Crystal record: LaSc2F9 (Cmmm)

This crystal was derived from YSc2F9 (Amm2; itself made from ScF3 by substitution) by replacing Y by La.

We optimised the atoms and lattice with plane-wave PBEsol, keeping the symmetry. We then ran the hybrid HSE03 on the result. For comparison we relaxed it with the machine-learned potential PET-MAD-S 1.6.

Computing times, on virtual CPUs of a shared Intel Xeon (Granite Rapids) server
Method | k-points | One run
PBEsol | 6×5×5 | 93 s on 1 CPU
HSE03 | 3×3×3 | 5.1 min on 1 CPU
PET-MAD-S 1.6 | n/a | under 1 s on 1 CPU
One run is the wall time to compute the 12-atom cell from scratch, at fixed geometry with those k-points, plus any analysis of its bands, orbitals and charges, which differs between methods.

A machine-learned potential finds that this structure, once disturbed, distorts and gains at least 20 meV per atom.

Orthorhombic, Cmmm (No. 65), with a = 5.957 Å, b = 17.971 Å, c = 4.295 Å
F 2d (0, 0, 1/2), 4e (1/4, 1/4, 0), 4j (0, 0.3251, 1/2), 8p (0.270, 0.0939, 0)
Sc 4i (0, 0.3256, 0)
La 2a (0, 0, 0)

La has 6 F at 2.15 to 2.33 Å; Sc has 6 F at 1.99 to 2.15 Å.

Property | PBEsol | HSE03 | PET-MAD-S 1.6
Band gap (eV) | 6.10 | 8.32 | n/a
Formation energy (eV/atom) | −3.936 | n/a | −4.233
Volume per atom (Å³) | 19.16 | n/a | 19.38
Mean electronic permittivity | 2.17 | n/a | n/a
Highest TO phonon at Γ (cm⁻¹) | 603 | n/a | 624

In PBEsol the gap is indirect; the valence edge is mainly F p; the conduction edge is mainly Sc d.

At 0 K, PBEsol finds it unstable, with imaginary vibration at the zone centre (down to 159i cm⁻¹).